Relaxed structures: Pt4P7Sb

The amount of Sn in Pt4P7Sb was varied, by putting it in place of one P atom (site 2 of 3) in cells of 24 and 12 atoms. In each cell the atoms and the lattice relaxed.

Sn substituting for P (site 2 of 3) in Pt4P7Sb (R3), 7.14% Sn, relaxed in PBEsol (VASP):
24
Lattice="4.1203 2.3742 6.6271 4.1967 -2.4235 -6.6572 -0.0047 4.8512 -6.6617" pbc="T T T"
Sb 4.193 2.437 -12.139
Pt 4.244 2.338 -8.283
P 5.07 4.266 -7.051
P 5.404 0.714 -7.031
P 2.12 2.266 -7.042
Pt 4.251 0.133 -5.069
Pt 6.137 3.542 -4.999
Pt 2.157 3.569 -4.983
P 4.148 2.399 -4.589
P 5.116 5.397 -3.807
P 6.263 -0.168 -3.739
P 0.91 1.882 -3.69
P 7.405 2.884 -2.976
P 2.07 4.987 -2.97
Sn 2.996 -0.672 -2.941
Sb 4.15 2.403 -2.15
Pt 6.32 1.117 -1.669
Pt 4.118 4.914 -1.666
Pt 1.941 1.252 -1.575
P 6.26 2.538 0.344
P 3.23 0.48 0.354
P 3.001 4.178 0.374
Pt 4.124 2.381 1.619
P 4.12 2.385 5.377

Sn substituting for P (site 2 of 3) in Pt4P7Sb (R3), 14.3% Sn, relaxed in PBEsol (VASP):
12
Lattice="4.1724 -2.5338 3.3428 -0.098 4.8901 3.337 -4.152 -2.409 3.4085" pbc="T T T"
Sb 0 0.03 1.199
P 2.079 0.111 3.713
P -0.919 -1.964 3.754
Sn -1.175 1.812 3.806
Pt 1.951 -3.696 5.14
Pt 0.024 -0.112 5.081
P 1.019 -1.877 6.27
P 0.829 1.849 6.348
P -2.1 -0.164 6.35
Pt 0.033 -2.346 8.353
Pt -2.09 1.149 8.433
P -0.097 -0.052 8.834
